Relaxed structures: SiGe

Films of SiGe with (110) faces were cut to different thicknesses. Hydrogen caps every broken bond. The in-plane lattice was held at the bulk's, and all atoms relaxed.

The (110) surface of SiGe (F-43m), 11.8 Å film, hydrogen-capped, relaxed in PBEsol (VASP):
16
Lattice="5.5392 0 0 0 3.9168 0 0 0 25.3704" pbc="T T F"
H 0.495 0 6.562
H 3.626 1.958 6.589
Ge 1.396 0 7.822
Si 2.753 1.958 7.818
Si 5.535 0 9.755
Ge 4.152 1.958 9.755
Ge 1.382 0 11.708
Si 2.767 1.958 11.707
Si 5.536 0 13.663
Ge 4.152 1.958 13.662
Ge 1.382 0 15.616
Si 2.765 1.958 15.615
Ge 4.166 1.958 17.549
Si 5.523 0 17.552
H 0.856 0 18.781
H 3.265 1.958 18.809
